Crystal record: Sn2BiTaO6 (I4/m)

This crystal was derived from Pb2BiTaO6 (I4/m; itself made from SrRuO3 by substitution) by replacing Pb by Sn.

Method
We optimised the atoms and lattice with plane-wave LDA in our DFT code, keeping the symmetry. We then ran the hybrid HSE06@PBE (GPAW) and LAK (VASP) on the result. For comparison we relaxed it with the machine-learned potential SevenNet-0.

Computing times, on virtual CPUs of a shared Intel Xeon (Granite Rapids) server
Method | k-points | One run
LDA (our DFT code) | 6×6×6 | 18 s on 1 CPU
LAK (VASP) | 6×6×6 | not given
HSE06@PBE (GPAW) | 3×3×3 | not given
SevenNet-0 | n/a | under 1 s on 1 CPU
One run is the wall time to compute the 10-atom cell from scratch, at fixed geometry with those k-points, plus any analysis of its bands, orbitals and charges, which differs between methods.

A machine-learned potential finds that this structure, once disturbed, distorts and gains at least 128 meV per atom. Spin-orbit coupling is left out of the properties listed below, though the crystal holds Bi.

Structure
The crystal is tetragonal, I4/m (No. 87), with a = 5.777 Å, c = 8.470 Å. Its sites are O 8h (0.310, 0.145, 0), 4e (0, 0, 0.231); Ta 2a (0, 0, 0); Sn 4d (0, 1/2, 1/4); Bi 2b (0, 0, 1/2). Ta has 6 O at 1.96 to 1.98 Å; Sn has 8 O at 2.53 to 2.89 Å; Bi has 6 O at 2.27 to 2.32 Å.

Properties
Property | Method and value
Band gap (eV) | LDA gives 1.04, HSE06@PBE gives 2.02, LAK gives 1.60
Formation energy (eV/atom) | LDA gives −1.876, SevenNet-0 gives −1.648
Volume per atom (Å³) | LDA gives 14.14, SevenNet-0 gives 15.18
Harmonic-mean electron mass (m_e) | LDA gives 0.355, LAK gives 0.391
Harmonic-mean hole mass (m_e) | LDA gives 0.46, LAK gives 0.48
Highest TO phonon at Γ (cm⁻¹) | LDA gives 788, SevenNet-0 gives 732

In LDA the gap is indirect; the valence edge is mainly O p and Bi s; the conduction edge is mainly Sn p.

Stability
At 0 K, LDA finds it unstable, with imaginary vibration at the zone centre (down to 195i cm⁻¹).